Relaxed structures: CoCu

In CoCu, every Co atom was replaced by Ni or Ir. Each began in the structure of CoCu, and the atoms and the lattice relaxed within its symmetry.

IrCu (R-3m), held on the lattice of CoCu, relaxed in PBEsol (VASP):
{"group": "R-3m", "cell": {"a": 2.461, "c": 12.439}, "sites": [["Cu", "3b", 0, 0, 0.5], ["Ir", "3a", 0, 0, 0]]}
